Computed properties of VGe2Bi (R3m)

The starting structure is that of SiC (F-43m), with C replaced by Ge and Si replaced by equal parts of Bi and V in one ordered arrangement.

Method
The geometry is from rev-vdW-DF2 (VASP, 500 eV cutoff) under symmetry constraints. Single-point runs followed with r2SCAN+rVV10 (VASP) and LDA (GPAW).

Computing times, on virtual CPUs of a shared server
Method | k-points | One run
rev-vdW-DF2 (VASP) | 11×11×11 | not given
LDA (GPAW) | 11×11×11 | 9.9 min on 4 CPUs
r2SCAN+rVV10 (VASP) | 11×11×11 | not given
One run is the wall time to compute the 4-atom cell from scratch, at fixed geometry with those k-points, plus any analysis of its bands, orbitals and charges, which differs between methods.

A machine-learned potential finds that this structure, once disturbed, distorts and gains at least 43 meV per atom. The density of states is a broadened average over interpolated bands, and can be 20% or more from the value at the Fermi level itself. The Fermi velocity is from interpolated bands, which at times puts it 10 to 20% too low. The spins were started parallel, and another order may lie lower.

Structure
{"space_group": "R3m (No. 160, hexagonal axes)", "abc_angstrom": [3.545, 3.545, 23.853], "angles": [90, 90, 120], "sites": [["V", "3a", 0, 0, 0.3283], ["Ge", "3a", 0, 0, 0.0577], ["Ge", "3a", 0, 0, 0.4554], ["Bi", "3a", 0, 0, 0.9086]]}

Properties
Property | rev-vdW-DF2 | r2SCAN+rVV10 | LDA
Formation energy (eV/atom) | 0.274 | n/a | n/a
Spin moment per atom (μB) | 0.36 | 0.44 | 0.31
Volume per atom (Å³) | 21.63 | n/a | n/a
Density of states at E_F (states/eV per atom) | 0.68 | 0.33 | 0.80
Mean Fermi velocity (10⁵ m/s) | 2.8 | 4.9 | 2.4

It has no band gap in rev-vdW-DF2, and the states at the Fermi level are mainly V d.

Stability
In rev-vdW-DF2 it is unstable against its elements.